Trigonal RbNaRhBr6 from first principles

RbNaRhBr6 was derived from RbNaIrF6 (P312) by replacing Ir by Rh, then replacing F by Br.

r2SCAN: meta-GGA DFT (our DFT code), gave the structure
PBEsol: plane-wave DFT (our DFT code), relaxed for itself
LDA+SOC: plane-wave DFT (VASP), at the r2SCAN geometry

Computing times, on virtual CPUs of a shared AMD EPYC server
Method | k-points | One run
r2SCAN (our DFT code) | 5×5×4 | 1.8 min on 1 CPU
PBEsol (our DFT code) | 5×5×4 | 63 s on 1 CPU
LDA+SOC (VASP) | 5×5×4 | not given
MS2 (VASP) | 5×5×4 | not given
HSE06 (our DFT code) | 5×5×4 | 78 s on 8 CPUs
HSEsol (our DFT code) | 5×5×4 | 76 s on 8 CPUs
PBEsol+DMFT (w2dynamics) | 6×6×4 | not given
One run is the wall time to compute the 9-atom cell from scratch, at fixed geometry with those k-points, plus any analysis of its bands, orbitals and charges, which differs between methods. DMFT's k-points and times are for primitive cells, which can have fewer atoms, and one run covers its bands and all the iterations of its loop.

A machine-learned potential finds that this structure, once disturbed, distorts and gains at least 21 meV per atom. r2SCAN often misses the gap of magnetic compounds like this one. The formation energy's elemental references include the Br2 molecule. The density of states is a broadened average over interpolated bands, and can be 20% or more from the value at the Fermi level itself. Bulk RbNaRhBr6 was computed with parallel spins. At its relaxed geometry under PBEsol, the lower of two antiparallel starts ends within 15 meV per magnetic atom, so the true order is left open.

Trigonal, P312 (No. 149), with a = 7.139 Å, c = 7.272 Å
Br 6l (0.6570, 0.0453, 0.302)
Na 1d (1/3, 2/3, 1/2)
Rb 1a (0, 0, 0)
Rh 1f (2/3, 1/3, 1/2)

Property | r2SCAN | PBEsol | LDA+SOC
Formation energy (eV/atom) | −1.132 | −0.992 | n/a
Spin moment per atom (μB) | 0.11 | 0.11 | 0.06
Volume per atom (Å³) | 35.67 | 34.75 | n/a
Density of states at E_F (states/eV per atom) | 0.77 | 0.97 | 1.14
Highest phonon at Γ (cm⁻¹) | n/a | 247 | n/a

It has no band gap in r2SCAN, and the states at the Fermi level are mainly Br p and Rh d. MS2 in the program VASP disagrees on the density of states at E_F, giving 0.45 states/eV per atom. Local-orbital PBEsol in the program SIESTA has no result, as it relaxes the crystal to another structure. Dynamical mean-field theory (PBEsol+DMFT in w2dynamics; U = 4.5 eV and J = 0.67 eV on Rh d; a static U of 3 eV on Br p) describes the paramagnet at 600 K. Such results depend on U and J, and some true Mott insulators stay metals. The paramagnet is a bad metal, in which d electrons of Rh scatter too strongly to form quasiparticles, so it has no mass enhancement. It has no large unscreened d moment.

At 0 K, r2SCAN finds almost no stiffness against one strain.